Crystal record: YbPdLi4 (F-43m)

YbPdLi4 was derived from YbPdCu4 (F-43m) by replacing Cu by Li.

r2SCAN: meta-GGA DFT, gave the structure
HSE06: hybrid DFT, relaxed for itself
PBEsol: plane-wave DFT, relaxed for itself
r2SCAN+SOC: meta-GGA DFT, relaxed for itself

Computing times, on virtual CPUs of a shared Intel Xeon server
Method | k-points | One run
r2SCAN | 10×10×10 | 94 s on 2 CPUs
PBEsol | 10×10×10 | 96 s on 1 CPU
r2SCAN+SOC | 10×10×10 | 2.2 min on 8 CPUs
HSE06 | 8×8×8 | 2.8 min on 12 CPUs
One run is the wall time to compute the 6-atom cell from scratch, at fixed geometry with those k-points, plus any analysis of its bands, orbitals and charges, which differs between methods.

A machine-learned potential finds that this structure, once disturbed, distorts and gains at least 88 meV per atom. HSE06 tends to make a metal's bands too wide and its moments too large, so a GGA is often nearer to measurement. The density of states is a broadened average over interpolated bands, and can be 20% or more from the value at the Fermi level itself.

data_YbPdLi4
_symmetry_space_group_name_H-M 'F-43m'
_symmetry_Int_Tables_number 216
_cell_length_a 7.558
_cell_length_b 7.558
_cell_length_c 7.558
_cell_angle_alpha 90
_cell_angle_beta 90
_cell_angle_gamma 90
loop_
_atom_site_label
_atom_site_fract_x
_atom_site_fract_y
_atom_site_fract_z
Li1 0.1222 0.1222 0.6222
Pd1 0.25 0.25 0.25
Yb1 0 0 0

At 0 K, r2SCAN finds it unstable, with imaginary vibration at the zone centre (down to 78i cm⁻¹).

Property | Method and value
Formation energy (eV/atom) | r2SCAN gives −0.078, HSE06 gives −0.117, PBEsol gives −0.072
Volume per atom (Å³) | r2SCAN gives 17.99, HSE06 gives 19.05, PBEsol gives 17.37, r2SCAN+SOC gives 17.84
Bulk modulus (GPa) | PBEsol gives 32
Density of states at E_F (states/eV per atom) | r2SCAN gives 0.80, HSE06 gives 0.38, PBEsol gives 0.83, r2SCAN+SOC gives 1.67
Shear modulus (GPa) | PBEsol gives 5
Debye temperature from elasticity (K) | PBEsol gives 136
Highest phonon at Γ (cm⁻¹) | r2SCAN gives 566, PBEsol gives 570

It has no band gap in r2SCAN, and the states at the Fermi level are mainly Yb f. It has none in HSE06 either.